Crystal record: Hf2Pt3Si4 (P-3m1)

Hf2Pt3Si4 was derived from Ti2Ni3Si4 (P-3m1; itself made from NiSi2 by substitution) by replacing Ti by Hf, then replacing Ni by Pt.

VASP relaxed the cell in r2SCAN, with PBE PAW potentials (Si, Hf_pv, Pt), a 450 eV cutoff, Gaussian smearing of 0.1 eV. A copy was also relaxed with PBEsol (VASP), the machine-learned potential PET-OMat-S and SCAN (VASP).

Computing times, on virtual CPUs of a shared Intel Xeon server
Method | k-points | One run
r2SCAN (VASP) | 10×10×3 | 4.1 min on 2 CPUs
PBEsol (VASP) | 10×10×3 | 93 s on 1 CPU
SCAN (VASP) | 10×10×3 | 2.8 min on 4 CPUs
HSE06 (VASP) | 10×10×4 | 21 min on 16 CPUs
PET-OMat-S | n/a | under 1 s on 1 CPU
One run is the wall time to compute the 9-atom cell from scratch, at fixed geometry with those k-points, plus any analysis of its bands, orbitals and charges, which differs between methods. HSE06 (VASP) takes its exact exchange from every second k-point along each axis.

Optical values are for the mean permittivity over polarisations, from direct transitions, broadened by 0.1 eV or more, and lack excitons, local fields and phonons. They have a k-mesh of their own (14×14×4), which can leave them a few per cent off. Free electrons have Gaussian fillings of 0.2 eV here, and an assumed damping of 0.1 eV. In tests on known metals, the reflectance of orange or red light was typically 5 points off, but up to 30 in coloured ones such as copper and gold. In tests on known crystals, the index and extinction at 193 nm were typically 0.1 off, and at times 0.6. The density of states is a broadened average over interpolated bands, and can be 20% or more from the value at the Fermi level itself.

data_Hf2Pt3Si4
_symmetry_space_group_name_H-M 'P-3m1'
_symmetry_Int_Tables_number 164
_cell_length_a 4.239
_cell_length_b 4.239
_cell_length_c 10.403
_cell_angle_alpha 90
_cell_angle_beta 90
_cell_angle_gamma 120
loop_
_atom_site_label
_atom_site_fract_x
_atom_site_fract_y
_atom_site_fract_z
Si1 0 0 0.2591
Si2 0.6667 0.3333 0.4297
Hf1 0.3333 0.6667 0.102
Pt1 0.6667 0.3333 0.1948
Pt2 0 0 0.5

Property | r2SCAN | PBEsol | PET-OMat-S | SCAN
Formation energy (eV/atom) | −0.629 | −0.633 | −0.575 | −0.796
Volume per atom (Å³) | 17.98 | 17.75 | 18.35 | 17.51
Reflectance at 589 nm (%) | 45.1 | 47.0 | n/a | 42.8
Refractive index at 589 nm | 3.87 | 3.80 | n/a | 3.53
Extinction coefficient at 193 nm | 1.97 | 2.19 | n/a | 1.94
Bulk modulus (GPa) | n/a | n/a | 133 | n/a
Density of states at E_F (states/eV per atom) | 0.32 | 0.37 | n/a | 0.36

It has no band gap in r2SCAN, and the states at the Fermi level are mainly Hf d and Pt d. It has none in HSE06 either.

At 0 K, PET-OMat-S finds no imaginary vibration in a supercell of 36 atoms.